Relaxed structures: Bi4Se3

Biaxial strain was applied to Bi4Se3 in the (0001) plane. Positive strain is tensile. The atoms and the rest of the lattice relaxed, so that the only stress is the imposed one.

Bi4Se3 (R-3m), +1% biaxial strain in the (0001) plane, relaxed in r2SCAN+D3(BJ) (our DFT code):
{"group": "R-3m", "cell": {"a": 4.311, "c": 40.228}, "sites": [["Bi", "6c", 0, 0, 0.1457], ["Bi", "6c", 0, 0, 0.2877], ["Se", "3a", 0, 0, 0], ["Se", "6c", 0, 0, 0.4156]]}

Bi4Se3 (R-3m), +1% biaxial strain in the (0001) plane, relaxed in rVV10 (our DFT code):
{"group": "R-3m", "cell": {"a": 4.408, "c": 40.081}, "sites": [["Bi", "6c", 0, 0, 0.1452], ["Bi", "6c", 0, 0, 0.287], ["Se", "3a", 0, 0, 0], ["Se", "6c", 0, 0, 0.4173]]}

Bi4Se3 (R-3m), +2% biaxial strain in the (0001) plane, relaxed in r2SCAN+D3(BJ) (our DFT code):
{"group": "R-3m", "cell": {"a": 4.354, "c": 39.693}, "sites": [["Bi", "6c", 0, 0, 0.1456], ["Bi", "6c", 0, 0, 0.2877], ["Se", "3a", 0, 0, 0], ["Se", "6c", 0, 0, 0.4156]]}

Bi4Se3 (R-3m), +2% biaxial strain in the (0001) plane, relaxed in rVV10 (our DFT code):
{"group": "R-3m", "cell": {"a": 4.452, "c": 39.601}, "sites": [["Bi", "6c", 0, 0, 0.1452], ["Bi", "6c", 0, 0, 0.287], ["Se", "3a", 0, 0, 0], ["Se", "6c", 0, 0, 0.4172]]}

Bi4Se3 (R-3m), +3% biaxial strain in the (0001) plane, relaxed in r2SCAN+D3(BJ) (our DFT code):
{"group": "R-3m", "cell": {"a": 4.396, "c": 39.171}, "sites": [["Bi", "6c", 0, 0, 0.1456], ["Bi", "6c", 0, 0, 0.2876], ["Se", "3a", 0, 0, 0], ["Se", "6c", 0, 0, 0.4155]]}

Bi4Se3 (R-3m), +3% biaxial strain in the (0001) plane, relaxed in rVV10 (our DFT code):
{"group": "R-3m", "cell": {"a": 4.495, "c": 39.133}, "sites": [["Bi", "6c", 0, 0, 0.1452], ["Bi", "6c", 0, 0, 0.2869], ["Se", "3a", 0, 0, 0], ["Se", "6c", 0, 0, 0.4171]]}

Bi4Se3 (R-3m), +3% biaxial strain in the (0001) plane, relaxed in vdW-DF3-opt1 (Quantum ESPRESSO):
{"group": "R-3m", "cell": {"a": 4.408, "c": 38.232}, "sites": [["Bi", "6c", 0, 0, 0.1449], ["Bi", "6c", 0, 0, 0.287], ["Se", "3a", 0, 0, 0], ["Se", "6c", 0, 0, 0.4175]]}

Bi4Se3 (R-3m), +3% biaxial strain in the (0001) plane, relaxed in LDA (CP2K):
{"group": "R-3m", "cell": {"a": 4.369, "c": 37.793}, "sites": [["Bi", "6c", 0, 0, 0.145], ["Bi", "6c", 0, 0, 0.2869], ["Se", "3a", 0, 0, 0], ["Se", "6c", 0, 0, 0.4181]]}

Bi4Se3 (R-3m), +3% biaxial strain in the (0001) plane, other dimensions held, relaxed in r2SCAN+D3(BJ) (our DFT code):
{"group": "R-3m", "cell": {"a": 4.396, "c": 40.787}, "sites": [["Bi", "6c", 0, 0, 0.1463], ["Bi", "6c", 0, 0, 0.2886], ["Se", "3a", 0, 0, 0], ["Se", "6c", 0, 0, 0.4134]]}

Bi4Se3 (R-3m), +3% biaxial strain in the (0001) plane, other dimensions held, relaxed in rVV10 (our DFT code):
{"group": "R-3m", "cell": {"a": 4.495, "c": 40.587}, "sites": [["Bi", "6c", 0, 0, 0.1458], ["Bi", "6c", 0, 0, 0.2876], ["Se", "3a", 0, 0, 0], ["Se", "6c", 0, 0, 0.4156]]}
